Relaxed structures: RbYS2

Films of RbYS2 with (11-20) faces were cut to different thicknesses. Each has the bulk's composition, and bare surfaces. The in-plane lattice was held at the bulk's, and all atoms relaxed.

RbYS2 (R-3m), relaxed in PBEsol (CP2K):
{"group": "R-3m", "cell": {"a": 4.023, "c": 22.706}, "sites": [["Rb", "3a", 0, 0, 0], ["S", "6c", 0, 0, 0.231], ["Y", "3b", 0, 0, 0.5]]}

The (11-20) surface of RbYS2 (R-3m), 4.1 Å film, relaxed in r2SCAN (VASP):
8
Lattice="8.0063 0.0008 0 -2.0652 6.7321 0 0 0 15.0398" pbc="T T F"
Rb -1.033 3.366 6.221
S 1.948 1.376 6.423
S 3.993 5.357 6.423
Y 4.003 0 7.309
Y 2.971 3.366 7.731
S 5.026 1.991 8.616
S 0.915 4.742 8.616
Rb 0 0 8.818

The (11-20) surface of RbYS2 (R-3m), 4.1 Å film, relaxed in PBE (GPAW):
8
Lattice="8.0266 0.0007 0 -2.0705 6.7496 0 0 0 15.0398" pbc="T T F"
Rb -1.035 3.375 6.225
S 1.964 1.377 6.417
S 3.992 5.373 6.417
Y 4.013 0 7.319
Y 2.978 3.375 7.721
S 5.027 1.998 8.623
S 0.929 4.752 8.623
Rb 0 0 8.815

The (11-20) surface of RbYS2 (R-3m), 4.1 Å film, relaxed in PBEsol (CP2K):
8
Lattice="7.9177 -0.0007 0 -2.0436 6.6618 0 0 0 15.0398" pbc="T T F"
Rb -1.022 3.331 6.216
S 1.907 1.386 6.439
S 3.967 5.276 6.439
Y 3.959 0 7.267
Y 2.937 3.331 7.773
S 4.988 1.945 8.601
S 0.886 4.717 8.601
Rb 0 0 8.824

The (11-20) surface of RbYS2 (R-3m), 6.1 Å film, relaxed in r2SCAN (VASP):
12
Lattice="8.0063 0.0008 0 -2.0652 6.7321 0 0 0 17.0795" pbc="T T F"
Rb -1.033 3.366 6.164
S 2.053 1.674 6.489
S 3.889 5.059 6.489
Y 4.003 0 6.799
Rb 0 0 8.54
S 5.172 1.653 8.54
Y 2.971 3.366 8.54
S 0.769 5.08 8.54
Y 4.003 0 10.28
S 2.053 1.674 10.59
S 3.889 5.059 10.59
Rb -1.033 3.366 10.916

The (11-20) surface of RbYS2 (R-3m), 6.1 Å film, relaxed in PBE (GPAW):
12
Lattice="8.0266 0.0007 0 -2.0705 6.7496 0 0 0 17.0795" pbc="T T F"
Rb -1.035 3.375 6.136
S 2.068 1.68 6.481
S 3.888 5.07 6.481
Y 4.013 0 6.804
Rb 0 0 8.54
S 5.18 1.654 8.54
Y 2.978 3.375 8.54
S 0.776 5.097 8.54
Y 4.013 0 10.276
S 2.068 1.68 10.599
S 3.888 5.07 10.599
Rb -1.035 3.375 10.944

The (11-20) surface of RbYS2 (R-3m), 6.1 Å film, relaxed in PBEsol (CP2K):
12
Lattice="7.9177 -0.0007 0 -2.0436 6.6618 0 0 0 17.0795" pbc="T T F"
Rb -1.022 3.331 6.17
S 2.023 1.668 6.509
S 3.851 4.993 6.509
Y 3.959 0 6.807
Rb 0 0 8.54
S 5.116 1.629 8.54
Y 2.937 3.331 8.54
S 0.758 5.032 8.54
Y 3.959 0 10.272
S 2.023 1.668 10.571
S 3.851 4.993 10.571
Rb -1.022 3.331 10.909

The (11-20) surface of RbYS2 (R-3m), 8.2 Å film, relaxed in r2SCAN (VASP):
16
Lattice="8.0063 0.0008 0 -2.0652 6.7321 0 0 0 19.1193" pbc="T T F"
Rb -1.033 3.366 6.201
S 2.047 1.649 6.433
S 3.894 5.084 6.433
Y 4.003 0 6.973
Y 2.971 3.366 8.273
Rb 0 0 8.385
S 5.116 1.65 8.626
S 0.825 5.083 8.626
S 1.858 1.716 10.493
S 4.083 5.017 10.493
Rb -1.033 3.366 10.734
Y 4.003 0 10.846
Y 2.971 3.366 12.146
S 4.926 1.718 12.686
S 1.015 5.015 12.686
Rb 0 0 12.918

The (11-20) surface of RbYS2 (R-3m), 8.2 Å film, relaxed in PBE (GPAW):
16
Lattice="8.0266 0.0007 0 -2.0705 6.7496 0 0 0 19.1193" pbc="T T F"
Rb -1.035 3.375 6.164
S 2.065 1.651 6.417
S 3.891 5.099 6.417
Y 4.013 0 6.987
Y 2.978 3.375 8.253
Rb 0 0 8.369
S 5.125 1.661 8.624
S 0.831 5.089 8.624
S 1.866 1.715 10.495
S 4.09 5.036 10.495
Rb -1.035 3.375 10.75
Y 4.013 0 10.867
Y 2.978 3.375 12.132
S 4.926 1.724 12.702
S 1.03 5.026 12.702
Rb 0 0 12.955

The (11-20) surface of RbYS2 (R-3m), 8.2 Å film, relaxed in PBEsol (CP2K):
16
Lattice="7.9177 -0.0007 0 -2.0436 6.6618 0 0 0 19.1193" pbc="T T F"
Rb -1.022 3.331 6.226
S 2.015 1.641 6.47
S 3.859 5.021 6.47
Y 3.959 0 6.985
Y 2.937 3.331 8.306
Rb 0 0 8.404
S 5.061 1.621 8.643
S 0.813 5.04 8.643
S 1.835 1.709 10.476
S 4.039 4.952 10.476
Rb -1.022 3.331 10.716
Y 3.959 0 10.813
Y 2.937 3.331 12.134
S 4.881 1.69 12.65
S 0.993 4.971 12.65
Rb 0 0 12.893
